Relaxed structures: Ti5WMn4

In Ti5WMn4 at 4 GPa, every Mn atom was replaced by V, Fe, Co or Re. Each began in the structure of Ti5WMn4, and the atoms and the lattice relaxed at 4 GPa within its symmetry.

Ti5WMn4 (P4/mmm), at 4 GPa, relaxed in r2SCAN+SOC:
{"group": "P4/mmm", "cell": {"a": 2.954, "c": 15.283}, "sites": [["Mn", "2h", 0.5, 0.5, 0.0963], ["Mn", "2h", 0.5, 0.5, 0.2906], ["Ti", "1a", 0, 0, 0], ["Ti", "2g", 0, 0, 0.1915], ["Ti", "2g", 0, 0, 0.3806], ["W", "1d", 0.5, 0.5, 0.5]]}

Ti5WV4 (P4/mmm), at 4 GPa, relaxed in r2SCAN:
{"group": "P4/mmm", "cell": {"a": 3.13, "c": 15.207}, "sites": [["Ti", "1a", 0, 0, 0], ["Ti", "2g", 0, 0, 0.1982], ["Ti", "2g", 0, 0, 0.3971], ["V", "2h", 0.5, 0.5, 0.1023], ["V", "2h", 0.5, 0.5, 0.2926], ["W", "1d", 0.5, 0.5, 0.5]]}

Ti5WV4 (P4/mmm), at 4 GPa, relaxed in PBEsol:
{"group": "P4/mmm", "cell": {"a": 3.082, "c": 15.225}, "sites": [["Ti", "1a", 0, 0, 0], ["Ti", "2g", 0, 0, 0.1976], ["Ti", "2g", 0, 0, 0.3968], ["V", "2h", 0.5, 0.5, 0.1002], ["V", "2h", 0.5, 0.5, 0.2942], ["W", "1d", 0.5, 0.5, 0.5]]}

Ti5WV4 (P4/mmm), at 4 GPa, relaxed in r2SCAN+SOC:
{"group": "P4/mmm", "cell": {"a": 3.127, "c": 15.228}, "sites": [["Ti", "1a", 0, 0, 0], ["Ti", "2g", 0, 0, 0.1981], ["Ti", "2g", 0, 0, 0.397], ["V", "2h", 0.5, 0.5, 0.1019], ["V", "2h", 0.5, 0.5, 0.293], ["W", "1d", 0.5, 0.5, 0.5]]}

Ti5WFe4 (P4/mmm), at 4 GPa, relaxed in r2SCAN:
{"group": "P4/mmm", "cell": {"a": 2.946, "c": 15.118}, "sites": [["Fe", "2h", 0.5, 0.5, 0.0959], ["Fe", "2h", 0.5, 0.5, 0.2879], ["Ti", "1a", 0, 0, 0], ["Ti", "2g", 0, 0, 0.1929], ["Ti", "2g", 0, 0, 0.3857], ["W", "1d", 0.5, 0.5, 0.5]]}

Ti5WFe4 (P4/mmm), at 4 GPa, relaxed in PBEsol:
{"group": "P4/mmm", "cell": {"a": 2.927, "c": 14.996}, "sites": [["Fe", "2h", 0.5, 0.5, 0.0961], ["Fe", "2h", 0.5, 0.5, 0.2884], ["Ti", "1a", 0, 0, 0], ["Ti", "2g", 0, 0, 0.1929], ["Ti", "2g", 0, 0, 0.3859], ["W", "1d", 0.5, 0.5, 0.5]]}

Ti5WFe4 (P4/mmm), at 4 GPa, relaxed in r2SCAN+SOC:
{"group": "P4/mmm", "cell": {"a": 2.946, "c": 15.119}, "sites": [["Fe", "2h", 0.5, 0.5, 0.0959], ["Fe", "2h", 0.5, 0.5, 0.2879], ["Ti", "1a", 0, 0, 0], ["Ti", "2g", 0, 0, 0.1928], ["Ti", "2g", 0, 0, 0.3855], ["W", "1d", 0.5, 0.5, 0.5]]}

Ti5WCo4 (P4/mmm), at 4 GPa, relaxed in r2SCAN:
{"group": "P4/mmm", "cell": {"a": 3.01, "c": 14.615}, "sites": [["Co", "2h", 0.5, 0.5, 0.0958], ["Co", "2h", 0.5, 0.5, 0.2864], ["Ti", "1a", 0, 0, 0], ["Ti", "2g", 0, 0, 0.1936], ["Ti", "2g", 0, 0, 0.3912], ["W", "1d", 0.5, 0.5, 0.5]]}

Ti5WCo4 (P4/mmm), at 4 GPa, relaxed in PBEsol:
{"group": "P4/mmm", "cell": {"a": 2.992, "c": 14.501}, "sites": [["Co", "2h", 0.5, 0.5, 0.096], ["Co", "2h", 0.5, 0.5, 0.2869], ["Ti", "1a", 0, 0, 0], ["Ti", "2g", 0, 0, 0.1934], ["Ti", "2g", 0, 0, 0.3908], ["W", "1d", 0.5, 0.5, 0.5]]}

Ti5WCo4 (P4/mmm), at 4 GPa, relaxed in r2SCAN+SOC:
{"group": "P4/mmm", "cell": {"a": 3.008, "c": 14.627}, "sites": [["Co", "2h", 0.5, 0.5, 0.0959], ["Co", "2h", 0.5, 0.5, 0.2864], ["Ti", "1a", 0, 0, 0], ["Ti", "2g", 0, 0, 0.1935], ["Ti", "2g", 0, 0, 0.3909], ["W", "1d", 0.5, 0.5, 0.5]]}

Ti5WRe4 (P4/mmm), at 4 GPa, relaxed in r2SCAN:
{"group": "P4/mmm", "cell": {"a": 3.09, "c": 15.579}, "sites": [["Re", "2h", 0.5, 0.5, 0.0991], ["Re", "2h", 0.5, 0.5, 0.2982], ["Ti", "1a", 0, 0, 0], ["Ti", "2g", 0, 0, 0.198], ["Ti", "2g", 0, 0, 0.3946], ["W", "1d", 0.5, 0.5, 0.5]]}

Ti5WRe4 (P4/mmm), at 4 GPa, relaxed in PBEsol:
{"group": "P4/mmm", "cell": {"a": 3.071, "c": 15.448}, "sites": [["Re", "2h", 0.5, 0.5, 0.0992], ["Re", "2h", 0.5, 0.5, 0.2984], ["Ti", "1a", 0, 0, 0], ["Ti", "2g", 0, 0, 0.1982], ["Ti", "2g", 0, 0, 0.3955], ["W", "1d", 0.5, 0.5, 0.5]]}

Ti5WRe4 (P4/mmm), at 4 GPa, relaxed in r2SCAN+SOC:
{"group": "P4/mmm", "cell": {"a": 3.09, "c": 15.588}, "sites": [["Re", "2h", 0.5, 0.5, 0.0991], ["Re", "2h", 0.5, 0.5, 0.298], ["Ti", "1a", 0, 0, 0], ["Ti", "2g", 0, 0, 0.1979], ["Ti", "2g", 0, 0, 0.3947], ["W", "1d", 0.5, 0.5, 0.5]]}

Ti5WRe4 (P4/mmm), at 4 GPa, relaxed in HSE06:
{"group": "P4/mmm", "cell": {"a": 3.078, "c": 15.59}, "sites": [["Re", "2h", 0.5, 0.5, 0.0989], ["Re", "2h", 0.5, 0.5, 0.2978], ["Ti", "1a", 0, 0, 0], ["Ti", "2g", 0, 0, 0.1975], ["Ti", "2g", 0, 0, 0.393], ["W", "1d", 0.5, 0.5, 0.5]]}
